Orthorhombic TaTiV5Pd from first principles

TaTiV5Pd was built from Ta2Nb5Pd (I4/mmm) by replacing 50% of the Ta by Ti in an ordered pattern, then replacing Nb by V.

Method
VASP relaxed the cell in r2SCAN, with PBE PAW potentials (Ti_sv, V_sv, Pd, Ta_pv), a 500 eV cutoff, Gaussian smearing of 0.1 eV. A copy was also relaxed with PBEsol (Quantum ESPRESSO) and the machine-learned potential PET-OMat-S.

Computing times, on virtual CPUs of a shared Intel Xeon server
Method | k-points | One run
r2SCAN (VASP) | 8×8×8 | not given
r2SCAN (GPAW) | 8×8×8 | 7.1 min on 8 CPUs
PBEsol (Quantum ESPRESSO) | 8×8×8 | not given
MS-B86bl (VASP) | 8×8×8 | not given
PET-OMat-S | n/a | under 1 s on 1 CPU
One run is the wall time to compute the 8-atom cell from scratch, at fixed geometry with those k-points, plus any analysis of its bands, orbitals and charges, which differs between methods.

The density of states is a broadened average over interpolated bands, and can be 20% or more from the value at the Fermi level itself.

Structure
data_TaTiV5Pd
_symmetry_space_group_name_H-M 'Immm'
_symmetry_Int_Tables_number 71
_cell_length_a 6.09
_cell_length_b 6.15
_cell_length_c 6.159
_cell_angle_alpha 90
_cell_angle_beta 90
_cell_angle_gamma 90
loop_
_atom_site_label
_atom_site_fract_x
_atom_site_fract_y
_atom_site_fract_z
V1 0 0 0
V2 0.25 0.25 0.25
Pd1 0 0 0.5
Ti1 0.5 0 0
Ta1 0 0.5 0

Properties
Property | r2SCAN | PBEsol | PET-OMat-S
Formation energy (eV/atom) | −0.001 | −0.021 | −0.019
Volume per atom (Å³) | 14.42 | 14.04 | 14.61
Bulk modulus (GPa) | n/a | n/a | 169
Density of states at E_F (states/eV per atom) | 1.42 | 1.44 | n/a

It has no band gap in r2SCAN, and the states at the Fermi level are mainly V d.

Stability
At 0 K, PET-OMat-S finds no imaginary vibration in a supercell of 64 atoms.